Orthorhombic Gd2Ni3Ga2 from first principles

The starting structure is that of Ca2Ni3Ge2 (Pmma), with Ca replaced by Gd, and Ge replaced by Ga.

VASP relaxed the atoms and the lattice in PBE+U, with PBE PAW potentials (Ni_pv, Ga_d, Gd), a 520 eV cutoff, Gaussian smearing of 0.1 eV, U = 6 eV on Gd f and 3×7×4 k-points along the computed cell's own vectors. The spins are collinear and spin–orbit coupling is left out, so no moment has an orbital part. An atom's moment is the part within a sphere round it, so the atoms' moments needn't add up to the cell's. In a test, a search of spin orders like the one below ended with antiparallel spins for three in four known antiferromagnets, and with parallel ones for seven in eight ferromagnets.

Computing times, on virtual CPUs of a shared Intel Xeon server
Method | k-points | Work | Runs | Total CPU time
PBE+U (VASP) | 3×7×4 | 1 cell of 14 atoms, relaxed | 5 | 17 h
A total includes any relaxation, mostly from another method's geometry, and further runs for band edges, spin states, other properties or references, whose cells and meshes can differ.

The PBE+U formation energy is against the pure elements, each relaxed by the same method, and has no fitted corrections. In a test on known compounds, such values lay typically 0.05 eV per atom from measured enthalpies, and over 0.18 in one case of ten. It doesn't show whether the crystal is stable against other compounds.

The crystal is orthorhombic, Pmma (No. 51), with a = 9.030 Å, b = 4.052 Å, c = 6.916 Å. These and the sites are of the conventional cell, and the computed one has 14 atoms.

Element | Site | Position | Spin moment in PBE+U (μB)
Ni | 2f | 1/4, 1/2, 0.1893 | 0.01
Ni | 4i | 0.0648, 0, 0.1742 | −0.04
Ga | 2e | 1/4, 0, 0.4205 | −0.01
Ga | 2b | 0, 1/2, 0 | −0.01
Gd | 2e | 3/4, 0, 0.1445 | 6.94
Gd | 2d | 0, 1/2, 1/2 | 6.94

Property | Method and value
Net spin moment of the 14-atom cell | PBE+U gives 29.15 μB
Formation energy | PBE+U gives −0.511 eV/atom
Volume | PBE+U gives 18.08 Å³ per atom

In PBE+U the state given has parallel spins, and no gap or one of under 0.1 eV. Its spins started with sizes of 1.5 μB on Ni and 7 μB on Gd. The crystal was first relaxed from a start with the spin of Gd opposed to those of the 3d metals, and two other patterns of signs were then tried at that geometry. The first state is the one given. The nearest other had antiparallel spins that don't cancel, with a net moment of 0.18 μB for this cell, and lay 4 meV per atom of Gd above it. So small a difference leaves the true order open. The relaxation kept the symmetry of the atoms and their starting spins. Any distortions of under 0.02 Å were then averaged out.